Relaxed structures: Zr4NS

Films of Zr4NS were cut with (100) or (110) faces. Each has the bulk's composition, and bare surfaces. Indices refer to the conventional cell of the ordered crystal (I41md). On the tetragonal axes of the simpler crystal in which N and S aren't told apart, (100) is of the type {110} and (110) is of the type {100}. The in-plane lattice was held at the bulk's, and all atoms relaxed.

Zr4NS (I41md), relaxed in PBEsol:
{"group": "I4_1md", "cell": {"a": 7.909, "c": 6.935}, "sites": [["N", "4a", 0, 0, 0.9868], ["S", "4a", 0, 0, 0.4676], ["Zr", "8b", 0, 0.1949, 0.7496], ["Zr", "8b", 0, 0.2112, 0.207]]}

The (100) surface of Zr4NS (I41md), 7.9 Å film, relaxed in r2SCAN:
24
Lattice="7.9753 0 0 0 7.0121 0 0 0 20.2961" pbc="T T F"
Zr 0 0.516 6.725
Zr 0 3.406 6.763
S 3.988 0.153 7.66
S 0 5.475 8.044
Zr 2.348 2.059 8.242
Zr 5.627 2.059 8.242
N 3.988 3.584 8.238
N 0 1.923 8.336
Zr 2.442 5.21 8.276
Zr 5.533 5.21 8.276
Zr 0 0.284 9.793
Zr 0 3.534 9.862
Zr 3.988 0.028 10.434
Zr 3.988 3.79 10.503
Zr 1.546 1.704 12.02
Zr 6.43 1.704 12.02
N 3.988 5.429 11.96
N 0 0.078 12.058
Zr 1.64 5.565 12.054
Zr 6.336 5.565 12.054
S 3.988 1.969 12.252
S 0 3.659 12.636
Zr 3.988 6.912 13.533
Zr 3.988 4.022 13.572

The (100) surface of Zr4NS (I41md), 7.9 Å film, relaxed in PBEsol:
24
Lattice="7.9086 0 0 0 6.9354 0 0 0 20.2961" pbc="T T F"
Zr 0 0.483 6.75
Zr 0 3.355 6.788
S 3.954 0.164 7.682
S 0 5.396 8.076
Zr 2.328 2.032 8.289
Zr 5.581 2.032 8.289
N 3.954 3.551 8.26
Zr 2.425 5.17 8.296
Zr 5.483 5.17 8.296
N 0 1.906 8.351
Zr 0 0.277 9.79
Zr 0 3.511 9.876
Zr 3.954 0.043 10.42
Zr 3.954 3.745 10.506
N 3.954 5.374 11.945
N 0 0.083 12.036
Zr 1.529 1.703 12
Zr 6.379 1.703 12
Zr 1.626 5.499 12.007
Zr 6.282 5.499 12.007
S 3.954 1.928 12.22
S 0 3.632 12.614
Zr 3.954 3.951 13.547
Zr 3.954 6.822 13.508

The (110) surface of Zr4NS (I41md), 8.4 Å film, relaxed in r2SCAN:
18
Lattice="6.6404 0.0079 0 -2.9452 5.9515 0 0 0 20.9553" pbc="T T F"
Zr 3.052 2.096 6.914
Zr -1.444 5.529 6.978
S -1.231 3.031 7.176
N 3.386 0.09 7.743
Zr 5.308 0.8 8.531
Zr 0.784 4.006 8.664
Zr 3.897 3.783 9.397
Zr 2.302 1.026 9.636
S 0.095 0.153 10.478
N 1.934 3.119 10.478
Zr -0.105 2.518 11.32
Zr 1.656 5.173 11.558
Zr 3.24 2.483 12.291
Zr -1.643 5.111 12.425
N -1.425 3.072 13.212
S 3.262 0.245 13.779
Zr 5.594 1.165 13.977
Zr 0.52 3.666 14.042

The (110) surface of Zr4NS (I41md), 8.4 Å film, relaxed in PBEsol:
18
Lattice="6.5801 0.0002 0 -2.9253 5.8941 0 0 0 20.9553" pbc="T T F"
Zr 3.022 2.064 6.959
Zr -1.488 5.483 7.073
S -1.238 3.011 7.243
N 3.357 0.085 7.784
Zr 5.271 0.804 8.544
Zr 0.778 3.957 8.651
Zr 3.868 3.735 9.437
Zr 2.292 1.008 9.673
S 0.091 0.147 10.478
N 1.918 3.094 10.478
Zr -0.116 2.501 11.282
Zr 1.626 5.125 11.518
Zr 3.199 2.456 12.304
Zr -1.624 5.078 12.411
N -1.416 3.045 13.172
S 3.248 0.23 13.712
Zr 5.573 1.105 13.882
Zr 0.505 3.624 13.997
